Crystal record: Rb3HoV2O8 (P-3m1)

The starting structure is Materials Project mp-1209368.

Method
VASP relaxed the atoms and the lattice in PBE+U, with PBE PAW potentials (O, V_pv, Rb_sv, Ho_3), a 520 eV cutoff, Gaussian smearing of 0.05 eV, U = 3.25 eV on V d and 4×4×3 k-points along the computed cell's own vectors. r2SCAN was run once at that geometry, with no U, from the same starting spins. The spins are collinear and spin–orbit coupling is left out, so no moment has an orbital part. An atom's moment is the part within a sphere round it, so the atoms' moments needn't add up to the cell's.

Computing times, on virtual CPUs of a shared server
Method | k-points | Work | Runs | Total CPU time
PBE+U (VASP) | 4×4×3 | 1 cell of 14 atoms, relaxed | 5 | 1.7 h
r2SCAN (VASP) | 4×4×3 | 1 cell of 14 atoms, fixed geometry | 1 | 17 min
A total includes any relaxation, mostly from another method's geometry, and further runs for band edges, spin states, other properties or references, whose cells and meshes can differ.

The 4f electrons of Ho are frozen in the core, as in Ho³⁺, so no computed moment includes theirs. By Hund's rules the free ion has 10 μB, from spin and orbit together, and a crystal's field can lower that. The PBE+U formation energy is against the pure elements, each relaxed by the same method but with no U on V. It includes the fitted corrections of Wang et al. (2021) that the Materials Project uses: −0.687 eV for each O and −1.700 eV for each V. In a test on known compounds, such values lay typically 0.05 eV per atom from measured enthalpies, and over 0.18 in one case of ten. It doesn't show whether the crystal is stable against other compounds.

Structure
The crystal is trigonal (P-3m1). Its 14-atom cell in fractional coordinates:
a, b, c = 6.072, 6.072, 8.009 Å; α, β, γ = 90°, 90°, 120°
O 0.3333 0.6667 0.051
O 0.6667 0.3333 0.949
O 0.1746 0.8254 0.335
O 0.8254 0.1746 0.665
O 0.1746 0.3493 0.335
O 0.8254 0.6507 0.665
O 0.6507 0.8254 0.335
O 0.3493 0.1746 0.665
V 0.3333 0.6667 0.2613
V 0.6667 0.3333 0.7387
Rb 0.3333 0.6667 0.706
Rb 0.6667 0.3333 0.294
Rb 0 0 0
Ho 0 0 0.5

Spin moments in μB, without the 4f electrons of Ho, in the same order of atoms:
PBE+U: 0.00 0.00 0.00 0.00 0.00 0.00 0.00 0.00 0.00 0.00 0.00 0.00 0.00 0.00
r2SCAN: 0.00 0.00 0.00 0.00 0.00 0.00 0.00 0.00 0.00 0.00 0.00 0.00 0.00 0.00

Results
Property | Method and value
Net spin moment of the 14-atom cell, without the 4f electrons of Ho | PBE+U gives 0.00 μB, r2SCAN gives 0.00 μB
Formation energy | PBE+U gives −2.730 eV/atom
Volume | PBE+U gives 18.26 Å³ per atom

In PBE+U the state given has no atom with a moment of 0.1 μB or more, and a gap at the computed k-points. Its spins started with sizes of 3 μB on V. The crystal was first relaxed from a start with parallel spins, and two other patterns of signs were then tried at that geometry. Both ended with much the same moments as the first. An order that wasn't tried may lie lower. The relaxation kept the symmetry of the atoms and their starting spins. Any distortions of under 0.02 Å were then averaged out.